Crystal record: BaAg2ZrTeS2Se (P1)

This crystal was built from BaAg2SnS3Se (P1) by replacing 33.3% of the S by Te in an ordered pattern, then replacing Sn by Hf, then replacing Hf by Zr.

How was it computed?
PBEsol: plane-wave DFT (VASP), gave the structure
HSE06: hybrid DFT (VASP), at the PBEsol geometry
r2SCAN: meta-GGA DFT (VASP), at the PBEsol geometry
B3LYP: hybrid DFT (VASP), at the PBEsol geometry

Computing times, on virtual CPUs of a shared Intel Xeon server
Method | k-points | One run
PBEsol (VASP) | 6×7×7 | 3.4 min on 6 CPUs
r2SCAN (VASP) | 6×7×7 | 5.7 min on 6 CPUs
B3LYP (VASP) | 3×3×3 | 8.6 min on 12 CPUs
HSE06 (VASP) | 6×6×6 | 62 min on 16 CPUs
One run is the wall time to compute the 8-atom cell from scratch, at fixed geometry with those k-points, plus any analysis of its bands, orbitals and charges, which differs between methods. HSE06 (VASP) takes its exact exchange from every second k-point along each axis. Semilocal runs correct the energies, forces and stresses of B3LYP (VASP) for a coarse k-mesh, and a single run's time leaves them out.

The B3LYP k-mesh misses a band edge, which was reached by a step of 0.37 eV along the PBEsol bands. Spin-orbit coupling is left out of the properties listed below, though the crystal holds Te. The formation energy's elemental references include the S8 molecule. B3LYP is a global hybrid with parameters that were fitted to molecules.

Where are the atoms?
The crystal is triclinic, P1 (No. 1), with a = 6.448 Å, b = 6.451 Å, c = 6.562 Å, α = 75.8°, β = 63.0°, γ = 60.9°. Its sites are Te (0.625, 0.440, 0.856); S (0.076, 0.810, 0.450), (0.705, 0.841, 0.168); Se (0.284, 0.179, 0.779); Ag (0.124, 0.862, 0.028), (0.418, 0.751, 0.562); Zr (0.701, 0.844, 0.802); Ba (0.128, 0.316, 0.312).

What does the calculation predict?
Property | Method and value
Band gap (eV) | PBEsol gives 1.35, HSE06 gives 2.11, r2SCAN gives 1.64, B3LYP gives 2.55
Formation energy (eV/atom) | PBEsol gives −0.987
Volume per atom (Å³) | PBEsol gives 26.55

In PBEsol the gap is indirect; the conduction edge is mainly Zr d. The machine-learned potential PET-OMat-S has no result, as it relaxes the parent to another structure.